Computed properties of MgHfZnCd (I4/mmm)

MgHfZnCd was modelled from MgHfZn2 (P4/mmm) by replacing 50% of the Zn by Cd in an ordered pattern, then rearranging the Cd and Zn atoms into a pattern of space group I4/mmm.

Method
The geometry is from r2SCAN (VASP, 450 eV cutoff) under symmetry constraints. Single-point runs followed with SG4 (VASP). Values from PBEsol (VASP) and the machine-learned potential PET-OMAD-S follow a separate relaxation.

Computing times, on virtual CPUs of a shared AMD EPYC server
Method | k-points | One run
r2SCAN (VASP) | 6×6×6 | 4.4 min on 16 CPUs
PBEsol (VASP) | 6×6×6 | 3.8 min on 4 CPUs
SG4 (VASP) | 6×6×6 | 5.3 min on 2 CPUs
PET-OMAD-S | n/a | under 1 s on 1 CPU
One run is the wall time to compute the 16-atom cell from scratch, at fixed geometry with those k-points, plus any analysis of its bands, orbitals and charges, which differs between methods.

SG4 is a GGA for solids, built on the semiclassical atom's expansion to fourth order. The density of states is a broadened average over interpolated bands, and can be 20% or more from the value at the Fermi level itself.

Properties
Property | Method and value
Formation energy (eV/atom) | r2SCAN gives −0.106, PBEsol gives −0.109, PET-OMAD-S gives −0.103
Volume per atom (Å³) | r2SCAN gives 19.02, PBEsol gives 18.71, PET-OMAD-S gives 18.74
Bulk modulus (GPa) | PET-OMAD-S gives 82
Density of states within 0.4 eV of E_F (states/eV per atom) | r2SCAN gives 0.36, PBEsol gives 0.40, SG4 gives 0.40

It has no band gap in r2SCAN, and the states at the Fermi level are mainly Hf d.

Stability
At 0 K, PET-OMAD-S finds no imaginary vibration at the zone centre.

Structure
The crystal is tetragonal, I4/mmm (No. 139), with a = 9.219 Å, c = 7.161 Å. Its sites are Mg 8f (1/4, 1/4, 1/4); Cd 8j (0, 0.242, 1/2); Zn 8i (0, 0.260, 0); Hf 4e (0, 0, 0.211), 4d (0, 1/2, 1/4).